Relaxed structures: AsOF

In AsOF, a fraction x of the As atoms was replaced by Sb. Every composition used one cell of 12 atoms with 4 of these sites, and the atoms and the lattice relaxed.

SbAs3O4F4 (P1), relaxed in r2SCAN+D3(BJ):
12
Lattice="-3.9323 4.473 0.5801 -4.2351 -4.4457 0.5953 3.4809 0.0309 4.9651" pbc="T T T"
O -3.036 -3.478 1.392
O -2.892 0.881 1.394
O -4.524 -1.258 1.681
O -4.408 3.096 1.653
As -3.212 -2.164 2.544
As -3.092 2.276 2.492
F -0.2 1.422 2.91
F -4.232 1.398 3.554
F 0.356 -0.818 4.51
Sb 3.207 0.142 4.752
F -3.595 -0.873 5.026
As -0.789 0.106 5.509

SbAs3O4F4 (P1), relaxed in HSE06+D3(BJ):
12
Lattice="-3.9622 4.5191 0.4804 -4.2778 -4.5011 0.4951 3.6564 0.0311 5.0685" pbc="T T T"
O -2.919 0.851 1.342
O -3.09 -3.563 1.357
O -4.386 3.084 1.518
O -4.507 -1.308 1.554
As -3.101 2.271 2.399
As -3.232 -2.211 2.457
F -0.193 1.514 2.961
F -4.263 1.457 3.478
F 0.546 -0.784 4.504
F -3.425 -0.828 4.915
Sb 3.419 0.116 4.871
As -0.611 0.084 5.528

SbAsO2F2 (P1), relaxed in rVV10 (doubtful):
12
Lattice="-3.7152 4.4803 0.3478 -4.1352 -4.5703 0.3733 3.659 0.0718 5.3335" pbc="T T T"
O -2.84 -3.667 1.29
O -2.63 0.859 1.277
O -4.199 3.057 1.447
O -4.409 -1.469 1.46
As -3.023 -2.229 2.378
As -2.813 2.296 2.365
F -0.087 1.447 3.129
F -4.012 1.402 3.49
F 0.852 -0.879 4.551
F -3.073 -0.924 4.912
Sb 3.351 0.227 5.182
Sb -0.574 0.182 5.543

SbAsO2F2 (P1), relaxed in r2SCAN+D3(BJ):
12
Lattice="-3.8209 4.4415 0.5702 -4.2354 -4.5134 0.5759 3.4372 0.0899 5.0215" pbc="T T T"
O -3.009 -3.557 1.39
O -2.802 0.921 1.388
O -4.531 -1.381 1.691
O -4.324 3.097 1.689
As -3.193 -2.208 2.52
As -2.986 2.27 2.517
F -0.103 1.388 2.98
F -4.131 1.352 3.553
F 0.43 -0.883 4.5
Sb 3.124 0.236 4.859
F -3.598 -0.919 5.074
Sb -0.905 0.2 5.433

SbAsO2F2 (P1), relaxed in HSE06+D3(BJ):
12
Lattice="-3.8475 4.4925 0.498 -4.282 -4.5796 0.4989 3.5769 0.0955 5.0663" pbc="T T T"
O -3.061 -3.638 1.35
O -2.844 0.898 1.349
O -4.524 -1.431 1.588
O -4.307 3.105 1.587
As -3.221 -2.267 2.444
As -3.003 2.269 2.443
F -0.104 1.461 3.003
F -4.169 1.418 3.501
F 0.587 -0.849 4.456
Sb 3.296 0.218 4.912
F -3.478 -0.892 4.955
Sb -0.769 0.174 5.41

Sb3AsO4F4 (P1), relaxed in rVV10 (doubtful):
12
Lattice="-3.7296 4.4784 0.36 -4.0112 -4.448 0.3963 3.5848 0.0066 5.4794" pbc="T T T"
O -2.678 0.915 1.337
O -4.364 -1.408 1.398
O -6.318 0.864 1.623
O -4.219 3.125 1.583
As -2.783 2.345 2.432
Sb -2.807 -2.045 2.532
F -0.184 1.256 3.098
F -3.94 1.43 3.616
F 0.887 -0.846 4.721
F -3.237 -0.967 5.076
Sb 3.283 0.228 5.412
Sb -0.651 0.182 5.66

Sb3AsO4F4 (P1), relaxed in r2SCAN+D3(BJ) (doubtful: it relaxed to a cell whose proportions differ from the given one's by over 8%):
12
Lattice="-3.8503 4.4932 0.5693 -4.1208 -4.4436 0.5967 3.3643 0.013 5.0996" pbc="T T T"
O -2.84 -3.551 1.375
O -2.797 1.001 1.384
O -4.508 -1.269 1.695
O -4.35 3.145 1.733
As -2.967 2.335 2.527
Sb -2.999 -2.066 2.666
F -0.183 1.257 3.021
F -4.074 1.376 3.583
F 0.389 -0.914 4.611
Sb 3.047 0.178 4.988
F -3.726 -0.937 5.112
Sb -0.976 0.196 5.494

Sb3AsO4F4 (P1), relaxed in HSE06+D3(BJ) (doubtful: it relaxed to a cell whose proportions differ from the given one's by over 8%):
12
Lattice="-3.8704 4.5456 0.5226 -4.1484 -4.5008 0.5476 3.4542 0.0147 5.0985" pbc="T T T"
O -2.868 -3.616 1.343
O -2.837 1.003 1.346
O -4.489 -1.307 1.623
O -4.343 3.174 1.672
As -2.985 2.346 2.469
Sb -3.015 -2.122 2.611
F -0.196 1.307 3.026
F -4.099 1.431 3.541
F 0.504 -0.886 4.548
F -3.655 -0.922 5.007
Sb 3.158 0.162 4.994
Sb -0.885 0.17 5.443
